Relaxed structures: MgCd2SeTe2

Films of MgCd2SeTe2 with (11-20) faces were cut to different thicknesses. Each has the bulk's composition, and bare surfaces. Indices refer to the conventional cell of the ordered crystal (P3m1). The in-plane lattice was held at the bulk's, and all atoms relaxed.

The (11-20) surface of MgCd2SeTe2 (P3m1), 4.5 Å film, relaxed in PBE (VASP):
12
Lattice="11.1297 0 0 0 7.8644 0 0 0 15.2703" pbc="T T F"
Te 4.751 6.813 6.128
Te 8.548 4.101 6.162
Se 1.019 1.493 6.559
Cd 7.304 6.389 7.244
Mg 11.037 3.647 7.321
Cd 3.511 1.151 7.351
Cd 3.511 5.083 7.919
Mg 11.037 7.579 7.949
Cd 7.304 2.457 8.026
Se 1.019 5.425 8.711
Te 8.548 0.169 9.109
Te 4.751 2.881 9.143

The (11-20) surface of MgCd2SeTe2 (P3m1), 6.8 Å film, relaxed in PBE (VASP):
18
Lattice="11.1297 0 0 0 7.8644 0 0 0 17.5405" pbc="T T F"
Te 8.499 3.902 6.215
Te 4.521 6.524 6.209
Se 0.887 1.405 6.586
Cd 7.237 6.307 6.877
Cd 3.463 1.126 6.958
Mg 0.005 3.747 7.039
Te 8.499 0.112 8.77
Mg 0.216 0.155 8.77
Te 4.792 2.825 8.77
Cd 7.713 2.883 8.77
Se 0.958 5.417 8.77
Cd 3.723 5.5 8.77
Mg 0.005 3.747 10.501
Cd 3.463 1.126 10.583
Cd 7.237 6.307 10.664
Se 0.887 1.405 10.955
Te 8.499 3.902 11.326
Te 4.521 6.524 11.331

The (11-20) surface of MgCd2SeTe2 (P3m1), 9.1 Å film, relaxed in PBE (VASP):
24
Lattice="11.1297 0 0 0 7.8644 0 0 0 19.8108" pbc="T T F"
Te 8.511 3.926 6.134
Te 4.563 6.553 6.108
Se 0.87 1.393 6.624
Cd 7.231 6.271 6.972
Cd 3.431 1.057 7.051
Mg 11.043 3.673 7.247
Cd 7.555 2.756 8.518
Cd 3.66 5.405 8.538
Mg 0.212 0.084 8.723
Te 8.503 0.072 8.847
Te 4.694 2.761 8.868
Se 0.94 5.371 8.888
Se 0.94 1.439 10.923
Te 4.694 6.693 10.943
Te 8.503 4.004 10.964
Mg 0.212 4.016 11.088
Cd 3.66 1.473 11.273
Cd 7.555 6.688 11.293
Mg 11.043 7.606 12.563
Cd 7.231 2.338 12.839
Cd 3.431 4.989 12.759
Se 0.87 5.325 13.187
Te 4.563 2.621 13.703
Te 8.511 7.858 13.677
